Crystal record: AuRhO2 (P63/mmc)

The starting structure is a calculated one from the Alexandria database (agm002170329).

How was it computed?
Structure relaxed by r2SCAN in the program VASP. Also run on that structure: the hybrid HSE06 (Quantum ESPRESSO).

Computing times, on virtual CPUs of a shared Intel Xeon server
Method | k-points | One run
r2SCAN (VASP) | 9×9×2 | not given
rSCAN (GPAW) | 9×9×2 | 4.8 min on 2 CPUs
HSE06 (Quantum ESPRESSO) | 5×5×1 | not given
HSE12s (VASP) | 5×5×1 | not given
One run is the wall time to compute the 8-atom cell from scratch, at fixed geometry with those k-points, plus any analysis of its bands, orbitals and charges, which differs between methods.

The HSE06 k-mesh misses a band edge, which was reached by a step of 0.17 eV along the r2SCAN bands. A mobility here is the drift mobility that phonons alone allow, with no impurities, defects or alloy disorder; a Hall mobility can be 0.6 to 2 times that. It is from the Boltzmann equation at the r2SCAN geometry, with bands fitted to a separate HSE06 run and spin–orbit coupling added. The phonons and couplings are PBEsol's, as the program for them takes no meta-GGA. The phonons are adjusted to match the speeds of sound and zone-centre vibrations of r2SCAN (VASP), and PBEsol's permittivity is lowered by a rule tuned to measured ones. In tests with r2SCAN the mobility was 0.7 to 1.2 times the highest measured one for the purest crystals (Si, Ge, GaAs and InP). Across 33 crystals this ratio was typically 1.3, as it was with PBEsol, and between 0.8 and 5 in four cases out of five. A change of under about 10% can be numerical.

Where are the atoms?
The crystal is hexagonal (P63/mmc). Its primitive cell in extended XYZ format, in Å:
8
Lattice="3.0995 0 0 -1.5498 2.6843 0 0 0 12.2536" pbc="T T T"
O 0 1.79 0.999
O 1.55 0.895 11.255
O 1.55 0.895 7.125
O 0 1.79 5.128
Rh 0 0 0
Rh 0 0 6.127
Au 0 1.79 3.063
Au 1.55 0.895 9.19

What is known of its stability?
At 0 K, r2SCAN finds no imaginary vibration at the zone centre.

What does the calculation predict?
Property | Method and value
Band gap (eV) | r2SCAN gives 0.70, HSE06 gives 1.54
Formation energy (eV/atom) | r2SCAN gives −0.691
Volume per atom (Å³) | r2SCAN gives 12.74
Electron mobility at 300 K (mean over directions), in cm²/(V s) | r2SCAN gives 121

In r2SCAN the gap is indirect; the valence edge is mainly Au d and Rh d; the conduction edge is mainly Rh d. The machine-learned potential SevenNet-l3i5 disagrees on the formation energy, giving −0.452 eV/atom. N12 in the program VASP disagrees on the formation energy, giving −0.456 eV/atom.